Crystal record: BaSrLa2Cu2S6 (Amm2)

BaSrLa2Cu2S6 was derived from BaLaCuS3 (Cmcm) by replacing 50% of the Ba by Sr in an ordered pattern.

r2SCAN: meta-GGA DFT (VASP), gave the structure
G0W0@r2SCAN: many-body GW (VASP), at the r2SCAN geometry
PBEsol: plane-wave DFT (VASP), relaxed for itself

Computing times, on virtual CPUs of a shared Intel Xeon server
Method | k-points | One run
r2SCAN (VASP) | 7×7×3 | 7.9 min on 16 CPUs
PBEsol (VASP) | 7×7×3 | 3.5 min on 8 CPUs
TPSSh (VASP) | 4×4×2 | 29 min on 16 CPUs
HSE06 (VASP) | 4×4×2 | 26 min on 16 CPUs
G0W0@r2SCAN (VASP) | 4×4×1 | 50 min on 16 CPUs
One run is the wall time to compute the 12-atom cell from scratch, at fixed geometry with those k-points, plus any analysis of its bands, orbitals and charges, which differs between methods.

A machine-learned potential finds that this structure, once disturbed, distorts and gains at least 8 meV per atom. The G0W0@r2SCAN gap is rough, as its basis and k-mesh aren't fully converged. The formation energy's elemental references include the S8 molecule. Optical values are for the mean permittivity over polarisations, from direct transitions, broadened by 0.1 eV or more, and lack excitons, local fields and phonons. They have a k-mesh of their own (10×10×4), which can leave them a few per cent off. For G0W0@r2SCAN they come from the transitions of r2SCAN, all moved by the difference between the direct gaps, which can jump by a few tenths of an eV where that gap changes its k-point or its bands. The onset of absorption is not the band gap. In tests on known crystals, it was typically 23% too low in PBEsol and 8% too low in r2SCAN.

Orthorhombic, Amm2 (No. 38), with a = 10.827 Å, b = 4.102 Å, c = 13.244 Å
S 2b (1/2, 0, 0.9246), 2a (0, 0, 0.0670), 4c (0.1742, 0, 0.3646), 4c (1/3, 0, 0.6397)
Cu 2b (1/2, 0, 0.5288), 2a (0, 0, 0.4684)
Sr 2b (1/2, 0, 0.2529)
Ba 2a (0, 0, 0.7465)
La 4c (0.2523, 0, 0.0016)

Method | Band gap (eV) | Formation energy (eV/atom) | Volume per atom (Å³) | Onset of strong absorption (10 per μm), in eV
r2SCAN | 1.65 | −1.978 | 24.51 | 3.11
G0W0@r2SCAN | 2.12 | n/a | n/a | 3.53
PBEsol | 1.27 | −1.755 | 23.48 | 2.77

In r2SCAN the gap is indirect; the valence edge is mainly Cu d and S p. r2SCAN+D3(BJ) in the program GPAW has no result, as it didn't converge within the allowed steps. TASK in the program GPAW has no result, as it didn't converge within the allowed steps.

At 0 K, the machine-learned potential PET-OMat-S+D3(BJ) finds it unstable, with imaginary vibration in a supercell of 48 atoms (down to 29i cm⁻¹).